Cubic YCr4Cu3O12 from first principles

The starting structure is Materials Project mp-1045767.

The geometry is from r2SCAN (our DFT code, 500 eV cutoff) under symmetry constraints. Single-point runs followed with optB88-vdW (VASP). Values from PBEsol (our DFT code) and the machine-learned potential SevenNet-l3i5 follow a separate relaxation.

Computing times, on virtual CPUs of a shared AMD EPYC server
Method | k-points | One run
r2SCAN (our DFT code) | 7×7×7 | 2.4 min on 1 CPU
PBEsol (our DFT code) | 7×7×7 | 85 s on 1 CPU
optB88-vdW (VASP) | 7×7×7 | not given
rMS-RPBEl (VASP) | 7×7×7 | not given
r2SCAN+rVV10 (our DFT code) | 7×7×7 | 66 s on 2 CPUs
SevenNet-l3i5 | n/a | 1.1 s on 1 CPU
PBEsol+DMFT (w2dynamics) | 6×6×6 | not given
One run is the wall time to compute the 20-atom cell from scratch, at fixed geometry with those k-points, plus any analysis of its bands, orbitals and charges, which differs between methods. DMFT's k-points and times are for primitive cells, which can have fewer atoms, and one run covers its bands and all the iterations of its loop.

r2SCAN tends to overstate a metal's moments. r2SCAN often misses the gap of magnetic compounds like this one. The density of states is a broadened average over interpolated bands, and can be 20% or more from the value at the Fermi level itself. Bulk YCr4Cu3O12 was computed with parallel spins. At its relaxed geometry under PBEsol, one antiparallel start ends about 20 meV per magnetic atom higher, and no other order was tried.

Cubic, Im-3 (No. 204), with a = 7.244 Å
O 24g (0, 0.299, 0.178)
Cr 8c (1/4, 1/4, 1/4)
Cu 6b (0, 0, 1/2)
Y 2a (0, 0, 0)

Formation energy (eV/atom): PBEsol gives −1.803
Spin moment per atom (μB): PBEsol gives 0.30, optB88-vdW gives 0.30
Volume per atom (Å³): PBEsol gives 9.32, SevenNet-l3i5 gives 10.12
Bulk modulus (GPa): PBEsol gives 241, SevenNet-l3i5 gives 195
Density of states within 0.4 eV of E_F (states/eV per atom): PBEsol gives 0.45, optB88-vdW gives 0.48
Shear modulus (GPa): PBEsol gives 114, SevenNet-l3i5 gives 76
Debye temperature from elasticity (K): PBEsol gives 685, SevenNet-l3i5 gives 569
Highest phonon at Γ (cm⁻¹): PBEsol gives 597, SevenNet-l3i5 gives 527

The hybrid HISS in our DFT code has no result, as its electronic state failed the program's own checks. The hybrid HSE06 in our DFT code has no result, as its electronic state failed the program's own checks. Dynamical mean-field theory (PBEsol+DMFT in w2dynamics; U = 5.7 eV and J = 0.7 eV on Cr d; U = 9.4 eV and J = 0.98 eV on Cu d; a static U of 8 eV on O p) describes the paramagnet at 600 K. Such results depend on U and J, and some true Mott insulators stay metals. The paramagnet is a metal whose carriers scatter strongly off the large moments of Cr, so no mass enhancement is given. It has unscreened d moments of up to 2.2 μB.

At 0 K, PBEsol finds no imaginary vibration at the zone centre.